Relaxed structures: Pt3Sn

Superlattices of Pt3Sn and Pt3Pb were built with (111) interfaces. Each has n planes of Sn and then n of Pb, and n was varied. Each stands free: its atoms and lattice relaxed, so the two kinds of layer share one in-plane lattice. The two pure crystals are given unstrained, in the same structure.

Pt3Sn (Pm-3m), relaxed in LAK (VASP):
{"group": "Pm-3m", "cell": {"a": 4.085}, "sites": [["Pt", "3c", 0, 0.5, 0.5], ["Sn", "1a", 0, 0, 0]]}

Pt6SnPb (Fm-3m), 1 + 1 superlattice, relaxed in PBEsol (VASP):
{"group": "Fm-3m", "cell": {"a": 8.075}, "sites": [["Pb", "4a", 0, 0, 0], ["Pt", "24d", 0, 0.25, 0.25], ["Sn", "4b", 0, 0, 0.5]]}

Pt6SnPb (Fm-3m), 1 + 1 superlattice, relaxed in LAK (VASP):
{"group": "Fm-3m", "cell": {"a": 8.269}, "sites": [["Pb", "4a", 0, 0, 0], ["Pt", "24d", 0, 0.25, 0.25], ["Sn", "4b", 0, 0, 0.5]]}

Pt6SnPb (R-3m), 2 + 2 superlattice, relaxed in PBEsol (VASP):
{"group": "R-3m", "cell": {"a": 5.713, "c": 27.956}, "sites": [["Pb", "6c", 0, 0, 0.1254], ["Pt", "18h", 0.0027, 0.5013, 0.3738], ["Pt", "18h", 0.0031, 0.5015, 0.1235], ["Sn", "6c", 0, 0, 0.3749]]}

Pt3Pb (Pm-3m), relaxed in r2SCAN (VASP):
{"group": "Pm-3m", "cell": {"a": 4.098}, "sites": [["Pb", "1a", 0, 0, 0], ["Pt", "3c", 0, 0.5, 0.5]]}
